Relaxed structures from a DFT study of B on W's site in WO3 (P21/c)

They can include metastable forms and reference structures, such as a clean host or a free molecule. Learned potentials proposed many of the starting structures, and made any amorphous part.

A periodic cell (BO48W15, charge -3), relaxed in r2SCAN:
64
Lattice="0 -10.3897 0 10.5708 0 0.0118 5.0934 -5.1948 7.7434" pbc="T T T"
O 6.571 -3.481 0.04
O 4.025 -1.645 0.008
O 3.977 -6.816 0.074
O 9.283 -6.817 0.065
B 1.204 -10.04 0.988
O 2.322 -10.665 1.459
O 10.539 -10.342 1.532
O 7.788 -10.452 1.663
O 5.04 -10.122 1.69
W 6.534 -9.044 1.67
O 2.396 -5.384 1.668
O 7.707 -5.275 1.726
O 10.324 -4.976 1.68
W 1.252 -3.913 1.655
O 5.029 -4.907 1.755
W 6.532 -3.933 1.759
W 3.843 -11.661 2.163
W 9.246 -11.635 2.187
O 8.06 -7.943 2.186
O 5.508 -7.513 2.183
W 3.822 -6.611 2.222
W 9.335 -6.593 2.233
O 2.764 -2.791 2.175
O 8.063 -2.634 2.237
O 10.722 -2.442 2.21
O 5.358 -2.287 2.239
O 2.902 -8.046 2.272
O 10.764 -7.533 2.284
O 6.529 -9.419 3.823
O 3.757 -11.26 3.89
O 9.227 -11.25 3.919
O 3.813 -6.127 3.939
O 11.813 -4.23 3.853
O 11.821 -9.61 4.009
O 9.179 -6.134 3.955
O 6.529 -4.143 3.951
O 10.181 -13.195 5.539
W 6.446 -8.986 5.527
O 4.886 -8.051 5.52
O 10.162 -8.042 5.527
O 12.85 -7.568 5.548
O 4.876 -13.195 5.6
O 12.86 -12.744 5.557
W 11.73 -9.023 5.602
O 7.574 -7.582 5.552
W 11.741 -3.789 5.551
W 6.433 -14.191 5.714
O 7.568 -12.757 5.687
O 5.377 -10.61 6.037
W 9.174 -6.411 6.035
W 14.366 -6.418 6.036
O 5.347 -5.491 5.965
O 8.016 -5.031 6.031
W 9.126 -11.595 6.109
W 14.414 -11.589 6.099
O 7.97 -10.185 6.073
O 10.693 -5.393 6.069
O 13.256 -4.955 6.099
O 10.644 -10.61 6.184
O 13.271 -10.177 6.188
O 6.364 -14.317 7.673
O 11.663 -13.883 7.682
O 6.388 -8.732 7.672
O 14.34 -6.853 7.75

A periodic cell (BO48W15, charge -1), relaxed in r2SCAN:
64
Lattice="0 -10.3897 0 10.5708 0 0.0118 5.0934 -5.1948 7.7434" pbc="T T T"
O 9.207 -1.575 0.016
O 3.957 -6.794 0.092
O 1.734 -9.474 1.337
O 5.102 -4.886 1.548
W 6.604 -3.925 1.52
O 4.965 -10.103 1.623
W 6.496 -9.116 1.627
O 10.396 -5.096 1.622
W 1.29 -3.951 1.647
O 7.626 -10.552 1.703
O 2.468 -5.359 1.726
O 7.763 -5.33 1.735
O 2.375 -10.594 1.876
O 10.134 -10.122 1.916
O 5.422 -2.311 1.897
O 10.721 -7.802 1.984
W 3.889 -11.711 2.127
O 5.576 -7.477 2.135
W 9.282 -6.627 2.117
O 10.677 -2.435 2.133
W 9.201 -11.695 2.237
B 11.153 -9.182 2.202
O 8.076 -7.98 2.155
O 2.753 -2.795 2.176
O 7.998 -2.715 2.161
W 3.965 -6.528 2.305
O 3.009 -7.885 2.658
O 11.531 -9.295 3.697
O 6.399 -4.117 3.731
O 6.433 -9.412 3.816
O 9.322 -6.267 3.847
O 11.712 -4.233 3.823
O 4.061 -11.503 3.891
O 9.095 -11.462 3.981
O 4.104 -5.921 3.993
W 11.829 -8.999 5.441
O 12.902 -7.562 5.399
W 6.504 -3.879 5.437
O 12.871 -12.801 5.467
W 6.441 -8.985 5.516
O 7.605 -7.603 5.457
W 11.704 -3.789 5.524
O 10.156 -13.21 5.593
O 4.918 -7.962 5.573
O 7.531 -12.823 5.7
O 13.217 -10.23 5.739
O 10.208 -8.021 5.663
O 4.929 -13.256 5.758
O 7.943 -5.027 5.849
W 14.46 -11.671 5.984
O 10.618 -10.583 6.04
O 7.919 -10.212 6.043
W 9.177 -6.479 6.005
O 13.222 -4.994 6.033
W 9.129 -11.581 6.125
O 5.314 -10.565 6.063
W 14.447 -6.332 6.064
O 10.621 -5.392 6.07
O 5.405 -5.328 6.221
O 11.882 -8.804 7.525
O 11.699 -13.929 7.65
O 14.213 -11.922 7.711
O 6.443 -8.753 7.672
O 8.919 -6.74 7.719

A periodic cell (BO48W15, charge +1), relaxed in r2SCAN:
64
Lattice="0 -10.3897 0 10.5708 0 0.0118 5.0934 -5.1948 7.7434" pbc="T T T"
O 3.888 -6.818 0.044
O 9.179 -6.782 0.021
O 3.922 -1.591 0.025
O 9.21 -1.537 0.038
O 2.811 -9.073 1.134
W 6.485 -9.045 1.625
O 10.381 -5.091 1.646
O 5.087 -5.009 1.628
W 1.186 -3.872 1.643
W 6.614 -3.899 1.59
O 7.704 -10.534 1.734
O 2.571 -10.328 1.682
O 5.083 -10.202 1.661
O 7.75 -5.352 1.686
O 2.458 -5.311 1.732
O 10.296 -10.094 1.873
O 5.45 -2.409 2.032
O 5.53 -7.524 2.064
W 3.917 -6.429 2.125
O 8.03 -2.755 2.142
O 2.687 -2.645 2.148
O 10.658 -2.411 2.091
W 3.95 -11.72 2.174
W 9.15 -11.616 2.191
O 2.999 -8.139 2.231
O 8.064 -7.97 2.194
O 10.684 -7.752 2.217
W 9.2 -6.557 2.191
B 10.814 -9.073 2.579
O 6.461 -4.247 3.717
O 6.436 -9.385 3.806
O 11.491 -9.357 3.772
O 11.713 -4.191 3.793
O 3.995 -11.434 3.908
O 9.119 -11.401 3.929
O 3.902 -6.216 3.866
O 9.174 -6.162 3.902
W 6.534 -3.927 5.414
O 12.887 -12.817 5.493
W 6.424 -8.986 5.508
O 7.571 -7.593 5.51
O 12.863 -7.62 5.48
W 11.703 -3.791 5.503
O 10.158 -13.194 5.57
O 7.534 -12.835 5.582
W 11.817 -9.064 5.55
O 4.869 -7.999 5.587
O 10.179 -8.025 5.634
O 4.952 -13.266 5.722
O 13.181 -10.261 5.828
W 14.49 -11.731 6.047
O 7.884 -10.232 6.006
O 7.89 -5.028 6.011
O 13.191 -5.043 5.959
W 9.091 -11.603 6.073
O 5.297 -10.579 6.068
O 10.57 -10.587 6.086
W 9.18 -6.504 6.053
W 14.406 -6.392 6.067
O 5.332 -5.362 6.072
O 10.587 -5.38 6.052
O 11.716 -13.965 7.641
O 11.769 -8.794 7.594
O 6.408 -8.761 7.668

A periodic cell (BO48W15, charge +3), relaxed in r2SCAN:
64
Lattice="0 -10.3897 0 10.5708 0 0.0118 5.0934 -5.1948 7.7434" pbc="T T T"
O 9.337 -6.823 0.029
O 9.265 -1.493 0.037
O 3.852 -6.827 0.072
O 4.015 -1.59 0.06
O 2.448 -10.288 1.285
O 2.547 -9.005 1.265
O 7.695 -5.448 1.546
W 6.781 -3.897 1.612
O 7.634 -10.617 1.703
O 5.004 -10.187 1.721
W 6.611 -9.035 1.654
O 2.361 -5.414 1.7
O 5.025 -4.873 1.688
W 1.322 -3.805 1.665
O 10.341 -5.046 1.767
O 10.261 -10.009 1.906
O 2.752 -2.69 2.026
O 8.032 -7.975 2.087
O 5.361 -7.577 2.076
W 4.014 -6.269 2.095
O 8.123 -2.82 2.077
O 10.672 -2.377 2.103
W 4.146 -11.74 2.168
W 9.237 -11.563 2.168
W 9.284 -6.448 2.181
O 3.102 -8.462 2.301
O 5.543 -2.418 2.255
O 10.664 -7.723 2.369
B 10.786 -9.042 2.706
O 6.602 -4.349 3.674
O 11.565 -9.415 3.783
O 6.474 -9.34 3.785
O 3.857 -6.168 3.844
O 11.779 -4.124 3.784
O 3.84 -11.421 3.865
O 9.095 -11.4 3.894
O 9.049 -6.159 3.886
W 6.58 -3.974 5.366
W 6.383 -8.976 5.497
O 4.852 -7.979 5.546
O 12.851 -7.623 5.518
W 11.672 -3.778 5.504
O 4.962 -13.271 5.589
O 10.146 -13.175 5.557
O 7.534 -12.851 5.575
O 12.866 -12.804 5.596
W 11.847 -9.092 5.603
O 10.164 -8.026 5.591
O 7.55 -7.593 5.599
O 13.174 -10.257 5.907
W 14.52 -11.798 6.038
O 5.279 -10.585 5.968
O 7.853 -10.238 6.015
O 10.576 -5.386 5.975
O 5.329 -5.343 6.019
O 7.901 -5.032 6.047
O 13.174 -5.029 5.985
W 9.049 -11.594 6.093
O 10.532 -10.576 6.099
W 9.191 -6.545 6.052
W 14.387 -6.362 6.053
O 11.711 -8.745 7.629
O 11.65 -14 7.668
O 6.329 -8.801 7.681

A periodic cell (BO48W15, charge -2, atomic moments summing to 0.9 μB), relaxed in r2SCAN:
64
Lattice="0 -10.3897 0 10.5708 0 0.0118 5.0934 -5.1948 7.7434" pbc="T T T"
O 1.305 -9.116 0.045
O 4.025 -1.627 0.011
O 3.95 -6.824 0.075
O 9.284 -6.805 0.082
B 1.223 -10.041 1.082
O 2.359 -10.637 1.509
O 10.54 -10.32 1.545
O 7.799 -10.459 1.675
O 5.051 -10.13 1.705
W 6.541 -9.02 1.675
O 2.407 -5.353 1.694
O 7.706 -5.285 1.682
O 10.322 -4.958 1.698
O 5.024 -4.903 1.683
W 1.25 -3.9 1.657
W 6.531 -3.947 1.676
W 3.905 -11.676 2.18
W 9.203 -11.663 2.194
O 8.056 -7.939 2.192
O 5.503 -7.508 2.161
W 3.82 -6.591 2.228
O 2.764 -2.754 2.165
O 8.051 -2.669 2.231
O 10.718 -2.413 2.19
O 5.401 -2.315 2.215
O 2.883 -8.008 2.319
O 10.747 -7.501 2.335
W 9.324 -6.571 2.251
O 6.524 -9.412 3.822
O 11.806 -4.199 3.847
O 3.808 -11.302 3.905
O 9.206 -11.285 3.92
O 3.879 -6.097 3.941
O 6.506 -4.173 3.873
O 11.802 -9.631 3.982
O 9.117 -6.088 3.965
W 6.441 -8.99 5.527
O 4.888 -8.045 5.526
O 10.165 -8.016 5.507
O 12.872 -7.58 5.495
O 10.181 -13.191 5.554
O 12.877 -12.758 5.569
W 11.735 -9.025 5.568
O 7.57 -7.583 5.561
W 6.446 -3.852 5.597
W 11.738 -3.784 5.551
O 4.903 -13.239 5.662
O 7.564 -12.808 5.663
O 5.372 -10.617 6.041
W 9.168 -6.424 6.037
W 14.362 -6.424 6.041
O 5.353 -5.468 6.012
W 9.121 -11.599 6.114
W 14.415 -11.596 6.119
O 7.953 -10.206 6.063
O 10.665 -5.383 6.055
O 7.968 -5.022 6.075
O 13.241 -4.979 6.081
O 10.624 -10.597 6.173
O 13.265 -10.191 6.161
O 11.673 -13.902 7.684
O 6.39 -8.747 7.673
O 11.681 -8.657 7.717
O 14.32 -6.852 7.75

A periodic cell (BO48W15, atomic moments summing to 0.9 μB), relaxed in r2SCAN:
64
Lattice="0 -10.3897 0 10.5708 0 0.0118 5.0934 -5.1948 7.7434" pbc="T T T"
O 3.812 -1.466 0.006
O 9.201 -1.537 0.012
O 3.959 -6.765 0.084
O 1.773 -9.621 1.436
O 5.139 -4.886 1.533
W 6.684 -3.994 1.506
W 6.471 -9.121 1.645
O 10.399 -5.082 1.643
W 1.254 -3.939 1.65
O 7.57 -10.588 1.743
O 4.884 -10.089 1.653
O 2.499 -5.28 1.74
O 7.787 -5.41 1.768
O 5.54 -2.339 1.848
O 10.105 -10.084 1.878
O 10.763 -7.779 1.921
W 4.045 -11.799 2.118
O 2.19 -10.71 2.057
O 8.099 -8.029 2.14
O 5.576 -7.489 2.134
W 9.284 -6.664 2.125
O 8.058 -2.768 2.138
O 2.811 -2.746 2.144
O 10.708 -2.378 2.128
W 9.192 -11.685 2.221
B 11.069 -9.142 2.269
W 3.962 -6.505 2.271
O 2.957 -7.854 2.523
O 11.444 -9.241 3.707
O 6.414 -4.11 3.694
O 6.422 -9.393 3.819
O 11.716 -4.181 3.812
O 4.125 -11.534 3.866
O 9.348 -6.341 3.86
O 9.102 -11.447 3.954
O 4.104 -5.954 3.971
W 11.861 -9.023 5.445
O 12.893 -7.558 5.397
W 6.541 -3.894 5.399
O 12.863 -12.78 5.489
W 6.439 -8.971 5.522
O 7.601 -7.588 5.481
W 11.705 -3.769 5.52
O 10.147 -13.198 5.602
O 13.238 -10.231 5.629
O 4.908 -7.949 5.586
O 4.934 -13.251 5.745
O 7.522 -12.812 5.69
O 10.21 -8.034 5.77
O 7.949 -5.024 5.801
W 14.498 -11.702 5.989
O 10.621 -10.582 6.022
O 7.913 -10.201 6.023
W 9.204 -6.503 6.021
O 10.616 -5.387 6.047
O 13.217 -4.981 5.998
W 9.126 -11.573 6.115
O 5.313 -10.559 6.061
W 14.446 -6.32 6.054
O 5.403 -5.302 6.198
O 11.978 -8.883 7.517
O 11.678 -13.969 7.667
O 14.219 -11.896 7.713
O 6.422 -8.745 7.678

A periodic cell (BO48W15, charge +2, atomic moments summing to 0.9 μB), relaxed in r2SCAN:
64
Lattice="0 -10.3897 0 10.5708 0 0.0118 5.0934 -5.1948 7.7434" pbc="T T T"
O 9.291 -6.807 0.029
O 4.028 -1.605 0.036
O 9.231 -1.509 0.028
O 3.862 -6.822 0.053
O 2.738 -9.085 1.211
O 2.498 -10.377 1.55
O 7.691 -5.443 1.607
W 6.733 -3.903 1.612
O 7.637 -10.6 1.706
O 5.072 -10.18 1.735
W 6.56 -8.928 1.652
O 2.349 -5.393 1.711
O 10.354 -5.067 1.741
O 5.01 -4.938 1.681
W 1.269 -3.732 1.665
O 10.279 -10.034 1.886
O 5.427 -7.539 2.049
O 8.085 -8.001 2.105
W 3.913 -6.292 2.087
O 8.066 -2.803 2.091
O 2.709 -2.652 2.056
O 10.614 -2.409 2.074
W 4.093 -11.666 2.16
W 9.153 -11.512 2.155
W 9.298 -6.469 2.179
O 5.461 -2.446 2.15
O 3.014 -8.322 2.296
O 10.689 -7.74 2.329
B 10.822 -9.061 2.668
O 6.552 -4.328 3.695
O 11.522 -9.423 3.793
O 6.48 -9.332 3.791
O 3.855 -6.199 3.843
O 11.759 -4.134 3.781
O 3.914 -11.435 3.892
O 9.082 -11.386 3.892
O 9.095 -6.162 3.892
W 6.584 -3.98 5.395
W 6.403 -8.975 5.502
O 12.85 -7.63 5.503
W 11.685 -3.781 5.5
O 10.149 -13.18 5.551
O 7.532 -12.847 5.568
O 12.881 -12.809 5.562
W 11.85 -9.104 5.59
O 4.858 -7.988 5.557
O 10.174 -8.035 5.588
O 7.56 -7.588 5.583
O 4.97 -13.282 5.658
O 13.186 -10.264 5.881
W 14.531 -11.794 6.04
O 5.297 -10.586 6
O 7.865 -10.234 6.008
W 9.213 -6.552 6.049
W 14.39 -6.379 6.045
O 5.325 -5.358 6.035
O 10.591 -5.382 5.992
O 7.905 -5.033 6.05
O 13.178 -5.035 5.964
W 9.06 -11.603 6.078
O 10.543 -10.589 6.09
O 11.724 -8.784 7.616
O 11.675 -13.965 7.654
O 6.352 -8.778 7.672

A periodic cell (BO48W15, charge +1), relaxed in r2SCAN:
64
Lattice="0 -10.3897 0 10.5708 0 0.0118 5.0934 -5.1948 7.7434" pbc="T T T"
O 3.895 -6.794 0.05
O 9.228 -6.772 0.023
O 3.978 -1.584 0.022
O 9.225 -1.521 0.041
O 2.822 -9.042 1.117
O 2.566 -10.311 1.617
W 6.498 -9.029 1.627
O 7.731 -5.331 1.634
W 1.204 -3.852 1.644
W 6.6 -3.89 1.591
O 7.699 -10.511 1.708
O 5.083 -10.184 1.689
O 2.446 -5.288 1.714
O 10.368 -5.069 1.682
O 5.067 -4.979 1.655
O 10.283 -10.068 1.883
O 5.507 -7.505 2.078
W 3.915 -6.428 2.133
O 8.011 -2.728 2.13
O 2.667 -2.612 2.1
O 5.427 -2.392 2.1
O 10.641 -2.396 2.112
W 3.95 -11.69 2.176
W 9.151 -11.606 2.196
O 2.975 -8.129 2.233
O 8.054 -7.939 2.158
W 9.206 -6.524 2.187
O 10.675 -7.736 2.283
B 10.822 -9.064 2.596
O 6.507 -4.255 3.724
O 6.463 -9.35 3.803
O 11.537 -9.372 3.777
O 11.745 -4.154 3.791
O 3.92 -11.384 3.909
O 9.086 -11.374 3.93
O 3.866 -6.19 3.87
O 9.116 -6.121 3.891
W 6.527 -3.91 5.415
O 12.871 -12.785 5.527
W 6.402 -8.956 5.508
O 7.556 -7.563 5.546
O 12.853 -7.593 5.497
W 11.683 -3.762 5.504
O 10.149 -13.168 5.551
O 7.529 -12.816 5.598
W 11.803 -9.04 5.559
O 4.856 -7.975 5.559
O 10.172 -7.997 5.586
O 4.941 -13.244 5.67
O 13.177 -10.228 5.891
W 14.477 -11.707 6.042
O 5.296 -10.56 6.028
O 7.879 -10.2 6.028
W 9.168 -6.481 6.05
O 10.586 -5.359 6.016
O 7.886 -5.005 6.05
O 13.191 -5.009 5.987
W 9.071 -11.572 6.077
O 10.562 -10.568 6.078
W 14.388 -6.362 6.071
O 5.329 -5.347 6.06
O 11.675 -13.943 7.642
O 11.702 -8.741 7.601
O 6.355 -8.749 7.665

A periodic cell (BO48W15, atomic moments summing to 0.9 μB), relaxed in r2SCAN:
64
Lattice="0 -10.3897 0 10.5708 0 0.0118 5.0934 -5.1948 7.7434" pbc="T T T"
O 9.344 -6.799 0.033
O 0.999 -8.861 0.075
O 4.074 -1.574 0.092
O 6.587 -3.514 0.165
O 2.35 -10.633 1.436
B 11.111 -9.138 1.431
O 10.112 -10.12 1.543
O 7.563 -10.619 1.645
W 6.451 -9.047 1.635
O 2.489 -5.25 1.626
W 1.21 -3.867 1.629
O 4.938 -10.121 1.76
O 2.961 -7.879 1.784
O 10.399 -5.117 1.771
O 5.118 -4.856 1.833
O 7.767 -5.455 1.853
O 8.109 -8.056 2.038
W 9.112 -11.617 2.067
O 10.753 -7.883 2.131
O 5.551 -7.494 2.123
W 3.873 -6.477 2.107
O 8.088 -2.792 2.141
O 2.769 -2.724 2.09
O 10.692 -2.378 2.059
W 4.023 -11.777 2.235
O 1.712 -9.798 2.248
W 9.343 -6.703 2.195
W 6.682 -4.079 2.266
O 5.505 -2.348 2.396
O 9.1 -11.356 3.818
O 6.555 -9.356 3.78
O 11.836 -4.147 3.789
O 3.732 -11.327 3.92
O 9.239 -6.383 3.922
O 3.772 -6.261 3.877
O 6.651 -4.199 4.053
O 4.91 -13.205 5.536
O 10.181 -13.194 5.484
W 6.482 -9.032 5.5
O 4.893 -8.052 5.491
O 12.8 -7.689 5.515
W 11.769 -3.842 5.512
O 12.874 -12.79 5.62
O 7.568 -7.579 5.615
O 10.773 -10.563 5.696
O 10.15 -8.07 5.713
O 7.59 -12.789 5.868
W 9.231 -11.588 5.949
O 5.365 -10.62 5.94
O 7.997 -10.199 5.946
W 6.39 -14.128 6.027
W 14.414 -6.485 5.955
O 5.316 -5.439 5.994
O 10.603 -5.394 5.956
O 13.192 -5.056 5.971
W 14.388 -11.578 6.063
O 13.24 -10.183 6.15
W 9.102 -6.405 6.11
W 11.681 -8.93 6.185
O 7.933 -5.029 6.162
O 11.577 -13.987 7.64
O 6.319 -8.814 7.633
O 9.364 -11.731 7.682
O 14.285 -6.847 7.679

A periodic cell (BO120W39, charge -3), relaxed in r2SCAN:
160
Lattice="5.0934 -10.3897 7.7434 -10.3788 -5.1948 -7.7494 5.4774 -10.3897 -7.7316" pbc="T T T"
B -3.702 -15.247 -14.492
O -4.949 -15.56 -13.967
O -1.108 -16.508 -11.619
O -3.696 -14.721 -11.524
O -6.333 -11.311 -11.512
O -2.589 -17.986 -9.956
W 1.524 -14.224 -9.962
O 0.005 -18.399 -9.938
W -3.745 -14.199 -9.914
O -5.293 -13.191 -9.9
O 0.012 -13.217 -9.89
O -2.579 -12.773 -9.901
O 0.464 -15.83 -9.458
W -1.072 -21.994 -9.364
O -2.233 -20.577 -9.403
W -1.087 -16.795 -9.419
O -2.204 -15.382 -9.361
W -6.329 -11.598 -9.409
W -1.076 -11.6 -9.412
O -4.799 -10.595 -9.407
O -7.509 -10.193 -9.404
O -2.203 -10.17 -9.413
O -4.819 -15.798 -9.332
O 1.522 -19.168 -7.786
O 1.529 -13.967 -7.799
O -3.788 -8.727 -7.797
O -1.132 -22.369 -7.652
O -1.113 -17.217 -7.712
O -3.777 -13.943 -7.671
O 4.146 -12.085 -7.728
O -6.393 -12.006 -7.692
O -1.133 -11.977 -7.689
O -6.393 -6.868 -7.745
O -8.078 -5.511 -6.232
W 1.466 -19.572 -6.072
O -0.024 -15.371 -6.052
O 5.221 -15.406 -6.082
W 1.5 -14.304 -6.073
O 2.7 -10.51 -6.062
O -5.354 -10.176 -6.061
W -3.888 -9.096 -6.077
W 1.503 -9.125 -6.062
O 2.6 -20.994 -6.033
O -0.079 -20.538 -6.038
O -2.637 -15.734 -5.978
O 2.635 -15.744 -6.026
W -3.838 -14.356 -5.967
O -2.652 -10.484 -6.025
O -0.013 -10.171 -6.022
O 2.99 -18.378 -5.552
O -2.304 -18.333 -5.584
O 0.401 -17.973 -5.58
W -1.121 -16.945 -5.552
O 2.971 -13.109 -5.58
O 0.341 -12.763 -5.58
W 4.22 -11.692 -5.576
O -7.613 -8.03 -5.553
O -5.007 -7.561 -5.6
O 0.312 -7.571 -5.58
W -6.586 -6.509 -5.608
W -1.068 -22.179 -5.481
W 4.136 -16.961 -5.53
O -2.325 -13.111 -5.507
O 5.633 -12.871 -5.521
O -4.916 -12.753 -5.496
W -6.453 -11.77 -5.511
W -1.172 -11.713 -5.519
O -2.374 -7.909 -5.527
O 2.918 -7.931 -5.522
W -1.183 -6.53 -5.53
O 3.09 -23.64 -5.422
O 0.35 -23.123 -5.441
O 1.441 -19.823 -3.916
O 6.694 -14.662 -3.894
O 1.405 -14.583 -3.917
O 4.149 -11.301 -3.857
O -3.898 -9.41 -3.916
O 1.416 -9.402 -3.902
O -3.925 -4.242 -3.94
O 4.103 -21.732 -3.777
O -1.144 -16.587 -3.832
O 4.092 -16.557 -3.816
O -3.875 -14.56 -3.795
O -6.515 -11.34 -3.802
O -1.205 -11.347 -3.793
O -1.204 -6.137 -3.813
W 1.369 -19.403 -2.209
W 6.642 -19.412 -2.188
O -0.168 -18.431 -2.227
O 5.119 -18.391 -2.16
O -2.776 -17.999 -2.22
O 2.507 -17.978 -2.197
W 1.354 -14.181 -2.207
W 6.637 -14.209 -2.198
O -0.189 -13.201 -2.169
O 5.106 -13.191 -2.216
O 2.506 -12.782 -2.211
W -3.946 -9.001 -2.211
W 1.359 -8.992 -2.192
O -0.19 -8.015 -2.186
O -2.786 -7.604 -2.198
O 2.495 -7.586 -2.171
W 1.373 -3.821 -2.225
O -0.189 -2.87 -2.212
O -2.797 -2.443 -2.239
O 7.802 -17.996 -2.149
O -5.473 -13.191 -2.085
W -3.94 -14.195 -2.032
O -2.791 -12.788 -2.039
O -5.031 -15.9 -1.784
O -2.338 -15.425 -1.758
O 5.566 -20.986 -1.668
O 8.153 -20.614 -1.678
W -1.213 -16.809 -1.703
W 4.025 -16.794 -1.663
O 0.323 -15.821 -1.695
O 5.555 -15.791 -1.662
O 2.891 -15.377 -1.709
W 4.05 -11.597 -1.667
O -5.022 -10.596 -1.675
O 0.286 -10.599 -1.665
O -2.407 -10.194 -1.684
O 2.886 -10.2 -1.713
W -1.25 -6.41 -1.669
O 0.28 -5.427 -1.677
O -2.417 -5.017 -1.7
W -1.248 -11.59 -1.63
O -3.977 -14.37 -0.068
O 1.314 -13.952 -0.075
O 6.567 -13.904 -0.066
O 1.344 -8.744 -0.06
O 1.316 -3.556 -0.055
O 6.622 -19.134 -0.037
O 3.937 -17.194 0.045
O 3.951 -12.03 0.034
O -1.328 -6.83 0.038
O -1.288 -11.983 0.083
O 7.673 -15.721 1.638
O -0.309 -15.355 1.636
W 6.552 -14.358 1.645
W 1.205 -14.341 1.643
W 1.264 -3.989 1.648
O 2.388 -15.748 1.693
O 4.993 -15.336 1.684
O 2.425 -10.574 1.67
O -0.251 -10.128 1.667
W 1.244 -9.184 1.651
O 2.418 -5.404 1.677
O 5.028 -10.177 1.756
O 2.791 -13.201 2.165
O 0.243 -12.745 2.161
O 5.463 -12.744 2.207
W -1.415 -11.86 2.243
W 3.917 -11.788 2.204
O 2.799 -7.979 2.218
O 0.194 -7.56 2.176
O 6.521 -14.625 3.811
O 1.228 -9.403 3.829
O 3.808 -11.389 3.911
W 3.823 -11.649 6.041

A periodic cell (BO120W39, charge -1), relaxed in r2SCAN:
160
Lattice="5.0934 -10.3897 7.7434 -10.3788 -5.1948 -7.7494 5.4774 -10.3897 -7.7316" pbc="T T T"
B -4.319 -14.381 -13.24
O -3.899 -14.553 -11.791
O -0.952 -16.63 -11.555
O -6.174 -11.464 -11.598
O -2.582 -12.79 -10.06
W -3.716 -14.187 -10.043
O -2.592 -17.998 -9.943
W 1.556 -14.176 -9.931
O -5.263 -13.22 -9.87
O 0.026 -13.178 -9.904
O 0.018 -18.413 -9.812
O -2.239 -15.394 -9.615
O -2.207 -20.614 -9.505
W -1.044 -16.799 -9.451
O -4.816 -15.799 -9.47
O -7.496 -10.207 -9.535
O -2.233 -10.192 -9.464
W -1.049 -22.002 -9.408
O 0.456 -15.773 -9.438
W -6.338 -11.612 -9.431
W -1.034 -11.568 -9.426
O -4.828 -10.602 -9.409
O 0.491 -10.582 -9.312
O -3.689 -13.988 -7.909
O 1.586 -19.21 -7.758
O 1.519 -13.977 -7.796
O -3.756 -8.761 -7.798
O -1.189 -22.385 -7.693
O -1.171 -17.116 -7.725
O -6.478 -11.979 -7.721
O -1.199 -12.002 -7.728
O 4.151 -11.94 -7.669
O -6.467 -6.778 -7.713
O 1.905 -25.081 -6.438
W -3.814 -14.354 -6.193
O 0.007 -20.674 -6.071
O 5.209 -15.37 -6.054
W 1.497 -14.332 -6.07
O -0.14 -10.158 -6.074
O -5.385 -10.145 -6.077
W 1.405 -9.177 -6.067
W -3.88 -9.113 -6.076
O 2.659 -20.996 -5.957
W 1.495 -19.603 -6.047
O 2.607 -15.772 -6.024
O -2.662 -15.749 -6.047
O -0.058 -15.37 -6.025
O 2.514 -10.603 -6
O -2.715 -10.532 -5.997
O -7.987 -5.396 -5.929
O 5.013 -10.097 -5.812
O 0.358 -23.386 -5.672
O -4.89 -12.75 -5.706
O -4.956 -7.532 -5.659
W -1.102 -22.252 -5.57
O -2.295 -18.346 -5.568
O 0.369 -18.005 -5.608
O -2.345 -13.161 -5.586
O 2.93 -13.156 -5.582
O 0.32 -12.761 -5.611
O 5.628 -12.779 -5.596
O -7.616 -8.002 -5.552
O 0.35 -7.572 -5.565
W -6.526 -6.517 -5.57
O 2.995 -18.38 -5.535
W 4.151 -16.963 -5.524
W -1.121 -16.942 -5.549
W -6.424 -11.765 -5.539
W -1.194 -11.751 -5.528
W 4.149 -11.707 -5.504
O 2.958 -7.997 -5.531
O -2.338 -7.941 -5.528
W -1.18 -6.545 -5.517
O 3.263 -23.583 -5.104
O -3.931 -14.575 -3.999
O 1.37 -19.793 -3.904
O 1.385 -14.572 -3.903
O 6.64 -14.593 -3.901
O -3.946 -9.368 -3.906
O 1.34 -9.424 -3.898
O -3.877 -4.18 -3.91
O -1.184 -16.571 -3.825
O 4.098 -16.566 -3.809
O 4.053 -11.476 -3.762
O -6.377 -11.416 -3.811
O -1.222 -11.417 -3.802
O -1.188 -6.161 -3.8
O 4.27 -21.578 -3.746
W -3.925 -14.26 -2.3
O 2.512 -7.604 -2.25
W 1.353 -19.387 -2.191
W 6.641 -19.388 -2.194
O 5.097 -18.401 -2.152
O -2.792 -17.979 -2.201
O 2.493 -17.984 -2.202
O 7.806 -18.002 -2.207
W 1.365 -14.192 -2.188
W 6.636 -14.196 -2.187
O 2.492 -12.791 -2.154
W -3.912 -9.016 -2.187
W 1.358 -8.998 -2.192
O -2.775 -7.608 -2.182
W 1.358 -3.805 -2.197
O -2.755 -2.39 -2.174
O -0.202 -18.403 -2.147
O -0.197 -13.215 -2.116
O 5.097 -13.228 -2.103
O -2.811 -12.85 -2.071
O -0.18 -8.009 -2.134
O -0.175 -2.806 -2.106
O -5.433 -13.255 -2.039
O 8.181 -20.576 -1.71
W -1.25 -16.801 -1.679
W 4.038 -16.796 -1.654
O 0.262 -15.802 -1.675
O 5.562 -15.814 -1.658
O -2.435 -15.385 -1.723
O 2.868 -15.398 -1.711
W 4.046 -11.592 -1.654
O -5.008 -10.617 -1.652
O -2.425 -10.235 -1.717
O 2.871 -10.202 -1.712
W -1.248 -6.4 -1.654
O 0.277 -5.408 -1.667
O -2.412 -5.004 -1.699
O -4.969 -15.776 -1.619
W -1.244 -11.631 -1.603
O 0.252 -10.605 -1.63
O 1.351 -13.975 -0.051
O 1.418 -8.727 -0.06
O 6.624 -19.143 -0.027
O 6.683 -14.02 -0.045
O 1.377 -3.614 -0.043
O 3.937 -17.194 0.053
O -1.343 -12.012 0.11
O 3.966 -11.979 0.061
O -1.329 -6.81 0.054
O 5.05 -10.158 1.622
O -0.207 -10.106 1.606
W 1.293 -9.169 1.646
O 2.446 -15.729 1.736
O 5.062 -15.377 1.693
O -0.249 -15.335 1.688
W 6.593 -14.383 1.678
W 1.248 -14.319 1.672
O 2.464 -10.565 1.73
W 1.273 -3.975 1.679
O 7.755 -15.773 1.788
O 2.406 -5.405 1.766
O 5.514 -12.755 2.129
O 0.336 -12.682 2.135
O 2.855 -13.179 2.212
W 3.976 -11.773 2.214
O 2.824 -7.973 2.241
O 0.209 -7.551 2.163
W -1.311 -11.796 2.307
O 6.455 -14.565 3.831
O 1.18 -9.408 3.833
O 3.977 -11.362 3.935
W 3.856 -11.586 6.094
